Relaxed structures: Hf2Ta3C5

One point defect at a time was put into Hf2Ta3C5: C vacancy (site 1 of 3); Ta vacancy (site 2 of 2). The perfect cell has 30 atoms. Its lattice was held, and the atoms relaxed.

A neutral C vacancy (site 1 of 3) in Hf2Ta3C5 (C2/m), 30-atom cell, relaxed in PBE (VASP):
29
Lattice="-5.07 0 5.0617 5.0766 0 5.0682 0.0033 6.8199 5.0649" pbc="T T T"
Ta 1.107 0 1.979
Ta -1.014 2.406 3.053
Hf -3.102 0 4.038
Hf 2.004 2.268 4.04
C 2.01 0 4.06
C -5.046 0 5.063
C -0.006 2.265 5.053
Ta -0.004 4.532 5.103
Ta 0.016 0 5.163
Hf 3.034 0 6.025
C -2.031 0 6.094
Hf -2.033 2.27 6.053
C 3.067 2.267 6.108
C -2.007 4.552 6.105
C 0.987 0 7.073
C -4.096 2.257 7.089
Ta 1.051 2.281 7.074
C 0.978 4.562 7.093
Ta -1.004 0 8.126
C -0.979 2.281 8.106
Ta -1.011 4.414 8.118
C 4.094 4.539 8.11
C 2.032 2.273 9.093
C -3.041 4.547 9.089
Hf 2.007 4.552 9.105
C -0.002 4.555 10.118
Ta 0 2.287 10.168
Hf -2.03 4.55 11.118
Ta 1.054 4.539 12.139

A neutral Ta vacancy (site 2 of 2) in Hf2Ta3C5 (C2/m), 30-atom cell, relaxed in PBE (VASP):
{"group": "C2/m", "cell": {"a": 10.13, "b": 13.64, "c": 7.164, "beta": 134.92}, "sites": [["C", "2a", 0, 0, 0], ["C", "4g", 0, 0.325, 0], ["C", "4i", 0.0978, 0.5, 0.414], ["C", "4i", 0.1976, 0, 0.8025], ["C", "8j", 0.0979, 0.1659, 0.3994], ["C", "8j", 0.204, 0.334, 0.8087], ["Hf", "4i", 0.1117, 0, 0.4131], ["Hf", "8j", 0.0971, 0.3347, 0.3953], ["Ta", "4g", 0, 0.1622, 0], ["Ta", "4i", 0.1952, 0.5, 0.808], ["Ta", "8j", 0.205, 0.1637, 0.8012]]}
